Relaxed structures: HfPdZn2

One point defect at a time was put into HfPdZn2: Zn vacancy (next to 4 Pd and 4 Zn); Zn vacancy (next to 4 Hf and 4 Zn). The perfect cell has 32 atoms. Its lattice was held, and the atoms relaxed.

HfPdZn2 (F-43m), relaxed in PBEsol (VASP):
{"group": "F-43m", "cell": {"a": 6.28}, "sites": [["Hf", "4a", 0, 0, 0], ["Pd", "4d", 0.25, 0.25, 0.75], ["Zn", "4b", 0, 0, 0.5], ["Zn", "4c", 0.25, 0.25, 0.25]]}

A neutral Zn vacancy (next to 4 Pd and 4 Zn) in HfPdZn2 (F-43m), 32-atom cell, relaxed in r2SCAN (VASP):
{"group": "F-43m", "cell": {"a": 12.63}, "sites": [["Hf", "4a", 0, 0, 0], ["Hf", "4b", 0, 0, 0.5], ["Hf", "24g", 0.0009, 0.25, 0.25], ["Pd", "16e", 0.1252, 0.1252, 0.1252], ["Pd", "16e", 0.1266, 0.1266, 0.6266], ["Zn", "4c", 0.25, 0.25, 0.25], ["Zn", "16e", 0.1259, 0.1259, 0.3741], ["Zn", "16e", 0.1272, 0.1272, 0.8728], ["Zn", "24f", 0, 0, 0.2497]]}

A neutral Zn vacancy (next to 4 Pd and 4 Zn) in HfPdZn2 (F-43m), 32-atom cell, relaxed in PBEsol (VASP):
{"group": "F-43m", "cell": {"a": 12.561}, "sites": [["Hf", "4a", 0, 0, 0], ["Hf", "4b", 0, 0, 0.5], ["Hf", "24g", 0.0014, 0.25, 0.25], ["Pd", "16e", 0.125, 0.125, 0.125], ["Pd", "16e", 0.127, 0.127, 0.627], ["Zn", "4c", 0.25, 0.25, 0.25], ["Zn", "16e", 0.1255, 0.1255, 0.3745], ["Zn", "16e", 0.128, 0.128, 0.872], ["Zn", "24f", 0, 0, 0.2497]]}

A neutral Zn vacancy (next to 4 Hf and 4 Zn) in HfPdZn2 (F-43m), 32-atom cell, relaxed in r2SCAN (VASP):
{"group": "F-43m", "cell": {"a": 12.63}, "sites": [["Hf", "16e", 0.1138, 0.1138, 0.1138], ["Hf", "16e", 0.1262, 0.1262, 0.6262], ["Pd", "4c", 0.25, 0.25, 0.25], ["Pd", "4d", 0.25, 0.25, 0.75], ["Pd", "24f", 0, 0, 0.2519], ["Zn", "4b", 0, 0, 0.5], ["Zn", "16e", 0.1258, 0.1258, 0.3742], ["Zn", "16e", 0.1267, 0.1267, 0.8733], ["Zn", "24g", 0.0081, 0.25, 0.25]]}

A neutral Zn vacancy (next to 4 Hf and 4 Zn) in HfPdZn2 (F-43m), 32-atom cell, relaxed in PBEsol (VASP):
{"group": "F-43m", "cell": {"a": 12.561}, "sites": [["Hf", "16e", 0.1127, 0.1127, 0.1127], ["Hf", "16e", 0.1263, 0.1263, 0.6263], ["Pd", "4c", 0.25, 0.25, 0.25], ["Pd", "4d", 0.25, 0.25, 0.75], ["Pd", "24f", 0, 0, 0.2527], ["Zn", "4b", 0, 0, 0.5], ["Zn", "16e", 0.1261, 0.1261, 0.3739], ["Zn", "16e", 0.1267, 0.1267, 0.8733], ["Zn", "24g", 0.0088, 0.25, 0.25]]}
